Relaxed structures: Fe2Ni5Pd5

The Pd and Ni atoms of Fe2Ni5Pd5 were arranged in different patterns on the sites that they share. All patterns used one cell of 12 atoms with 10 of these sites, and the atoms and the lattice relaxed.

Fe2Ni5Pd5 (Pmmm), Pmmm order with 67% unlike pairs, spin-polarized, relaxed in r2SCAN (VASP):
{"group": "Pmmm", "cell": {"a": 3.604, "b": 3.787, "c": 11.218}, "sites": [["Fe", "1a", 0, 0, 0], ["Fe", "1d", 0.5, 0, 0.5], ["Ni", "1f", 0.5, 0.5, 0], ["Ni", "2s", 0.5, 0, 0.1534], ["Ni", "2t", 0.5, 0.5, 0.3291], ["Pd", "1g", 0, 0.5, 0.5], ["Pd", "2q", 0, 0, 0.3303], ["Pd", "2r", 0, 0.5, 0.1598]]}

Fe2Ni5Pd5 (Pmmm), Pmmm order with 67% unlike pairs, spin-polarized, relaxed in PBEsol (VASP):
{"group": "Pmmm", "cell": {"a": 3.591, "b": 3.741, "c": 11.101}, "sites": [["Fe", "1a", 0, 0, 0], ["Fe", "1d", 0.5, 0, 0.5], ["Ni", "1f", 0.5, 0.5, 0], ["Ni", "2s", 0.5, 0, 0.1542], ["Ni", "2t", 0.5, 0.5, 0.3297], ["Pd", "1g", 0, 0.5, 0.5], ["Pd", "2q", 0, 0, 0.3304], ["Pd", "2r", 0, 0.5, 0.1599]]}

Fe2Ni5Pd5 (Pmm2), Pmm2 order with 67% unlike pairs, spin-polarized, relaxed in PBEsol (VASP):
{"group": "Pmm2", "cell": {"a": 3.654, "b": 3.68, "c": 11.097}, "sites": [["Fe", "1a", 0, 0, 0], ["Fe", "1c", 0.5, 0, 0.5004], ["Ni", "1a", 0, 0, 0.6668], ["Ni", "1c", 0.5, 0, 0.1551], ["Ni", "1c", 0.5, 0, 0.8451], ["Ni", "1d", 0.5, 0.5, 0.0004], ["Ni", "1d", 0.5, 0.5, 0.3298], ["Pd", "1a", 0, 0, 0.3304], ["Pd", "1b", 0, 0.5, 0.1593], ["Pd", "1b", 0, 0.5, 0.4999], ["Pd", "1b", 0, 0.5, 0.8413], ["Pd", "1d", 0.5, 0.5, 0.6716]]}

Fe2Ni5Pd5 (Pmm2), Pmm2 order with 38% unlike pairs, spin-polarized, relaxed in r2SCAN (VASP):
{"group": "Pmm2", "cell": {"a": 3.707, "b": 3.771, "c": 10.933}, "sites": [["Fe", "1a", 0, 0, 0.98], ["Fe", "1c", 0.5, 0, 0.5165], ["Ni", "1a", 0, 0, 0.6744], ["Ni", "1b", 0, 0.5, 0.8203], ["Ni", "1c", 0.5, 0, 0.8226], ["Ni", "1d", 0.5, 0.5, 0.3435], ["Ni", "1d", 0.5, 0.5, 0.6766], ["Pd", "1a", 0, 0, 0.3457], ["Pd", "1b", 0, 0.5, 0.1646], ["Pd", "1b", 0, 0.5, 0.5166], ["Pd", "1c", 0.5, 0, 0.1594], ["Pd", "1d", 0.5, 0.5, 0.9798]]}

Fe2Ni5Pd5 (Pmm2), Pmm2 order with 38% unlike pairs, spin-polarized, relaxed in PBEsol (VASP):
{"group": "Pmm2", "cell": {"a": 3.679, "b": 3.736, "c": 10.853}, "sites": [["Fe", "1a", 0, 0, 0.98], ["Fe", "1c", 0.5, 0, 0.5161], ["Ni", "1a", 0, 0, 0.6736], ["Ni", "1b", 0, 0.5, 0.8212], ["Ni", "1c", 0.5, 0, 0.8235], ["Ni", "1d", 0.5, 0.5, 0.3436], ["Ni", "1d", 0.5, 0.5, 0.6759], ["Pd", "1a", 0, 0, 0.3452], ["Pd", "1b", 0, 0.5, 0.1642], ["Pd", "1b", 0, 0.5, 0.5159], ["Pd", "1c", 0.5, 0, 0.1601], ["Pd", "1d", 0.5, 0.5, 0.9806]]}

Fe2Ni5Pd5 (Pmmm), Pmmm order with 33% unlike pairs, spin-polarized, relaxed in r2SCAN (VASP):
{"group": "Pmmm", "cell": {"a": 3.758, "b": 3.779, "c": 10.754}, "sites": [["Fe", "1a", 0, 0, 0], ["Fe", "1d", 0.5, 0, 0.5], ["Ni", "1f", 0.5, 0.5, 0], ["Ni", "2r", 0, 0.5, 0.146], ["Ni", "2s", 0.5, 0, 0.1453], ["Pd", "1g", 0, 0.5, 0.5], ["Pd", "2q", 0, 0, 0.3173], ["Pd", "2t", 0.5, 0.5, 0.3147]]}

Fe2Ni5Pd5 (Pmmm), Pmmm order with 33% unlike pairs, spin-polarized, relaxed in PBEsol (VASP):
{"group": "Pmmm", "cell": {"a": 3.715, "b": 3.732, "c": 10.737}, "sites": [["Fe", "1a", 0, 0, 0], ["Fe", "1d", 0.5, 0, 0.5], ["Ni", "1f", 0.5, 0.5, 0], ["Ni", "2r", 0, 0.5, 0.1467], ["Ni", "2s", 0.5, 0, 0.1456], ["Pd", "1g", 0, 0.5, 0.5], ["Pd", "2q", 0, 0, 0.318], ["Pd", "2t", 0.5, 0.5, 0.3159]]}
